Trigonal Co2AuSn4 from first principles

The starting structure is a calculated one from the Alexandria database (agm002144956).

How was it computed?
VASP relaxed the cell in r2SCAN, with PBE PAW potentials (Co, Sn_d, Au), a 450 eV cutoff, Gaussian smearing of 0.1 eV. A copy was also relaxed with PBEsol (VASP) and the machine-learned potential PET-OMat-S.

Computing times, on virtual CPUs of a shared Intel Xeon server
Method | k-points | One run
r2SCAN (VASP) | 10×10×10 | not given
r2SCAN (GPAW) | 10×10×10 | 20 min on 8 CPUs
PBEsol (VASP) | 10×10×10 | not given
OFR2 (VASP) | 10×10×10 | not given
PET-OMat-S | n/a | under 1 s on 1 CPU
PBEsol+DMFT (w2dynamics) | 10×10×10 | not given
One run is the wall time to compute the 7-atom cell from scratch, at fixed geometry with those k-points, plus any analysis of its bands, orbitals and charges, which differs between methods. DMFT's k-points and times are for primitive cells, which can have fewer atoms, and one run covers its bands and all the iterations of its loop.

The properties listed below are for a state with no moment on Co. The density of states is a broadened average over interpolated bands, and can be 20% or more from the value at the Fermi level itself.

Where are the atoms?
The crystal is trigonal (R-3m). Its primitive cell in POSCAR format:
Co2AuSn4
1.0
2.0795 3.6018 0
-2.0795 3.6018 0
0 -2.4012 9.0398
Co Sn Au
2 4 1
Direct
0.0987 0.0987 0.2962
0.9013 0.9013 0.7038
0.199 0.199 0.597
0.801 0.801 0.403
0.391 0.391 0.1731
0.609 0.609 0.8269
0 0 0

What does the calculation predict?
Method | Formation energy (eV/atom) | Volume per atom (Å³) | Bulk modulus (GPa) | Density of states at E_F (states/eV per atom)
r2SCAN | −0.015 | 19.34 | n/a | 0.48
PBEsol | −0.169 | 18.99 | n/a | 0.51
PET-OMat-S | −0.107 | 19.93 | 93 | n/a

It has no band gap in r2SCAN, and the states at the Fermi level are mainly Co d. Dynamical mean-field theory (PBEsol+DMFT in w2dynamics; U = 7.3 eV and J = 0.88 eV on Co d) describes the paramagnet at 600 K. Such results depend on U and J. The paramagnet is a Fermi liquid. It has a mass enhancement of 1.3 and no large unscreened d moment.

What is known of its stability?
At 0 K, PET-OMat-S finds no imaginary vibration in a supercell of 28 atoms.